Relaxed structures: Hf3TaS3Se5

The amount of Cl in a sheet of Hf3TaS3Se5 was varied, by putting it in place of one S atom (site 3 of 3) in cells of 36 and 24 atoms. In each cell the atoms and the in-plane lattice relaxed.

A sheet of Hf3TaS3Se5, relaxed in LDA (GPAW):
12
Lattice="12.319 0 0 0 3.5532 0 0 0 16.2756" pbc="T T F"
Se 2.042 0 6.532
Se 8.178 0 6.526
Se 5.187 1.777 6.508
S 11.294 1.777 6.722
Ta 6.147 0 8.105
Hf 3.113 1.777 8.149
Hf 12.288 0 8.161
Hf 9.252 1.777 8.164
S 4.178 0 9.548
S 10.223 0 9.607
Se 7.107 1.777 9.71
Se 1.063 1.777 9.779

Cl substituting for S (site 3 of 3) in a sheet of Hf3TaS3Se5, 11.1% Cl, relaxed in LDA (GPAW) (doubtful: the cells may differ in a second way, such as a distortion that only some of them made, so their differences needn't come from the stated change):
36
Lattice="12.3312 -0.0106 0 -0.0091 10.6651 0 0 0 16.2756" pbc="T T F"
Se 5.13 5.376 6.401
Se 5.138 8.837 6.399
Se 2.039 0.015 6.512
Se 1.997 3.584 6.505
Se 1.977 7.081 6.479
Se 8.249 10.614 6.513
Se 5.274 1.752 6.628
Se 8.184 3.556 6.572
Se 8.212 7.092 6.551
S 11.29 8.868 6.742
S 11.266 1.776 6.764
S 11.291 5.315 6.755
Hf 3.124 1.871 8.017
Hf 3.058 8.809 8.023
Ta 6.305 10.386 7.983
Ta 6.124 3.827 8.094
Hf 3.11 5.363 8.132
Ta 6.139 7.097 8.083
Hf 12.298 0.002 8.158
Hf 12.269 3.551 8.2
Hf 9.229 5.338 8.199
Hf 12.278 7.081 8.196
Hf 9.297 8.834 8.225
Hf 9.22 1.786 8.259
S 4.166 3.589 9.515
S 4.162 7.15 9.512
Cl 4.17 10.615 9.474
Se 7.005 1.727 9.558
S 10.256 10.648 9.635
Se 1.128 1.772 9.741
S 10.23 3.544 9.658
S 10.245 7.086 9.672
Se 1.103 8.889 9.747
Se 1.072 5.33 9.797
Se 7.137 5.374 9.793
Se 7.134 8.857 9.768

Cl substituting for S (site 3 of 3) in a sheet of Hf3TaS3Se5, 16.7% Cl, relaxed in LDA (GPAW):
24
Lattice="12.2909 0 0 0 7.0962 0 0 0 16.2756" pbc="T T F"
Se 2.037 0 6.536
Se 8.215 0 6.494
Se 5.179 1.754 6.509
Se 2.002 3.548 6.496
Se 8.186 3.548 6.53
Se 5.179 5.342 6.509
S 11.256 1.778 6.735
S 11.256 5.319 6.735
Ta 6.282 0 8.043
Hf 3.067 1.831 8.089
Ta 6.146 3.548 8.081
Hf 3.067 5.265 8.089
Hf 12.237 0 8.174
Hf 9.225 1.782 8.207
Hf 12.206 3.548 8.198
Hf 9.225 5.314 8.207
S 4.147 3.548 9.523
Cl 4.159 0 9.553
S 10.209 0 9.645
Se 7.072 1.764 9.722
S 10.193 3.548 9.671
Se 7.072 5.333 9.722
Se 1.082 1.774 9.778
Se 1.082 5.323 9.778
